Relaxed structures: B2NP

One point defect at a time was put into B2NP: P vacancy; B-on-P antisite. The perfect cell has 52 atoms. Its lattice was held, and the atoms relaxed.

A neutral P vacancy in B2NP (R3m), 52-atom cell, spin-polarized, relaxed in r2SCAN (VASP):
{"group": "R3", "cell": {"a": 10.484, "c": 14.417}, "sites": [["B", "3a", 0, 0, 0.3705], ["B", "3a", 0, 0, 0.9035], ["B", "9b", 0.0277, 0.5949, 0.038], ["B", "9b", 0.0309, 0.5931, 0.5621], ["B", "9b", 0.0389, 0.1385, 0.703], ["B", "9b", 0.0556, 0.1822, 0.2281], ["B", "9b", 0.0923, 0.3567, 0.0388], ["B", "9b", 0.1066, 0.366, 0.5617], ["B", "9b", 0.1734, 0.1236, 0.5589], ["B", "9b", 0.186, 0.1285, 0.042], ["N", "3a", 0, 0, 0.2615], ["N", "9b", 0.026, 0.5925, 0.9284], ["N", "9b", 0.0491, 0.1699, 0.5943], ["N", "9b", 0.0969, 0.3552, 0.9293], ["N", "9b", 0.1798, 0.1267, 0.9326], ["P", "9b", 0.0412, 0.5926, 0.4258], ["P", "9b", 0.0555, 0.1821, 0.0937], ["P", "9b", 0.1167, 0.3732, 0.4245], ["P", "9b", 0.181, 0.1241, 0.4239]]}

A neutral P vacancy in B2NP (R3m), 52-atom cell, spin-polarized, relaxed in PBEsol (VASP):
{"group": "R3", "cell": {"a": 10.432, "c": 14.415}, "sites": [["B", "3a", 0, 0, 0.0944], ["B", "3a", 0, 0, 0.63], ["B", "9b", 0.0235, 0.4248, 0.2953], ["B", "9b", 0.0298, 0.439, 0.771], ["B", "9b", 0.0501, 0.875, 0.4408], ["B", "9b", 0.0581, 0.8716, 0.9587], ["B", "9b", 0.0986, 0.7381, 0.2962], ["B", "9b", 0.105, 0.7409, 0.7708], ["B", "9b", 0.1329, 0.037, 0.2972], ["B", "9b", 0.1821, 0.0546, 0.7714], ["N", "3a", 0, 0, 0.7386], ["N", "9b", 0.0228, 0.4305, 0.4043], ["N", "9b", 0.0525, 0.8732, 0.0677], ["N", "9b", 0.0997, 0.7412, 0.4052], ["N", "9b", 0.1706, 0.0492, 0.406], ["P", "9b", 0.0409, 0.4509, 0.9085], ["P", "9b", 0.0572, 0.8758, 0.5758], ["P", "9b", 0.1172, 0.7415, 0.9073], ["P", "9b", 0.1824, 0.0561, 0.906]]}

A neutral B-on-P antisite in B2NP (R3m), 52-atom cell, spin-polarized, relaxed in r2SCAN (VASP):
{"group": "R3", "cell": {"a": 10.484, "c": 14.417}, "sites": [["B", "3a", 0, 0, 0.3707], ["B", "3a", 0, 0, 0.7644], ["B", "3a", 0, 0, 0.8838], ["B", "9b", 0.0256, 0.5908, 0.0379], ["B", "9b", 0.0282, 0.5943, 0.5617], ["B", "9b", 0.0459, 0.1622, 0.7068], ["B", "9b", 0.052, 0.1812, 0.228], ["B", "9b", 0.0994, 0.3589, 0.0382], ["B", "9b", 0.1047, 0.3587, 0.5622], ["B", "9b", 0.175, 0.1245, 0.5619], ["B", "9b", 0.1821, 0.1289, 0.0379], ["N", "3a", 0, 0, 0.2619], ["N", "9b", 0.0253, 0.5895, 0.929], ["N", "9b", 0.0499, 0.1742, 0.5967], ["N", "9b", 0.1002, 0.3587, 0.9294], ["N", "9b", 0.1848, 0.1315, 0.9294], ["P", "9b", 0.0314, 0.5903, 0.4263], ["P", "9b", 0.0524, 0.1803, 0.0921], ["P", "9b", 0.1075, 0.3644, 0.4264], ["P", "9b", 0.1796, 0.127, 0.4257]]}

A neutral B-on-P antisite in B2NP (R3m), 52-atom cell, spin-polarized, relaxed in PBEsol (VASP):
{"group": "R3", "cell": {"a": 10.432, "c": 14.415}, "sites": [["B", "3a", 0, 0, 0.1155], ["B", "3a", 0, 0, 0.2354], ["B", "3a", 0, 0, 0.6298], ["B", "9b", 0.0249, 0.4379, 0.7705], ["B", "9b", 0.0257, 0.4327, 0.2958], ["B", "9b", 0.0507, 0.8748, 0.4376], ["B", "9b", 0.0533, 0.8712, 0.9628], ["B", "9b", 0.1013, 0.7426, 0.2961], ["B", "9b", 0.1014, 0.74, 0.7712], ["B", "9b", 0.1612, 0.0456, 0.2939], ["B", "9b", 0.181, 0.0519, 0.7714], ["N", "3a", 0, 0, 0.7382], ["N", "9b", 0.0254, 0.4339, 0.4041], ["N", "9b", 0.0529, 0.8688, 0.0709], ["N", "9b", 0.1025, 0.744, 0.4046], ["N", "9b", 0.1747, 0.05, 0.4035], ["P", "9b", 0.0314, 0.4409, 0.9066], ["P", "9b", 0.0527, 0.8729, 0.5738], ["P", "9b", 0.1083, 0.7435, 0.9067], ["P", "9b", 0.1802, 0.0525, 0.9074]]}
